TlIn3Sc4O8 (Pm)

TlIn3Sc4O8 was derived from TlGaO2 (Ima2) by replacing Ga by Sc, then replacing 75% of the Tl by In in an ordered pattern.

Method
We optimised the atoms and lattice with plane-wave HSE06 in VASP, keeping the symmetry. For comparison we relaxed it with r2SCAN (VASP) and the machine-learned potential SevenNet-l3i5+D3(BJ).

Computing times, on virtual CPUs of a shared AMD EPYC server
Method | k-points | One run
HSE06 (VASP) | 3×3×2 | 19 min on 16 CPUs
r2SCAN (VASP) | 5×5×3 | 2.8 min on 8 CPUs
SevenNet-l3i5+D3(BJ) | n/a | under 1 s on 1 CPU
One run is the wall time to compute the 16-atom cell from scratch, at fixed geometry with those k-points, plus any analysis of its bands, orbitals and charges, which differs between methods. Semilocal runs correct the energies, forces and stresses of HSE06 (VASP) for a coarse k-mesh, and a single run's time leaves them out.

Spin-orbit coupling is left out of the properties listed below, though the crystal holds Tl. The HSE06 k-mesh is coarse, which can put its gap about 0.1 eV off.

Structure
The crystal is monoclinic, Pm (No. 6), with a = 5.462 Å, b = 6.061 Å, c = 8.402 Å, β = 90.5°. Its sites are O 2c (0.661, 0.258, 0.997), 2c (0.174, 0.247, 0.494), 1b (0.662, 1/2, 0.348), 1a (0.179, 0, 0.840), 1a (0.669, 0, 0.647), 1b (0.154, 1/2, 0.153); Sc 1a (0.535, 0, 0.870), 1b (0.022, 1/2, 0.371), 1a (0.032, 0, 0.628), 1b (0.517, 1/2, 0.129); In 1b (0.955, 1/2, 0.883), 1a (0.490, 0, 0.393), 1b (0.465, 1/2, 0.621); Tl 1a (0.994, 0, 0.135).

Properties
Property | Method and value
Band gap (eV) | HSE06 gives 1.93, r2SCAN gives 1.45
Formation energy (eV/atom) | HSE06 gives −2.409, r2SCAN gives −2.523, SevenNet-l3i5+D3(BJ) gives −2.335
Volume per atom (Å³) | HSE06 gives 17.38, r2SCAN gives 17.15, SevenNet-l3i5+D3(BJ) gives 17.28
Bulk modulus (GPa) | SevenNet-l3i5+D3(BJ) gives 43

In HSE06 the gap is indirect.

Stability
At 0 K, SevenNet-l3i5+D3(BJ) finds no imaginary vibration in a supercell of 64 atoms.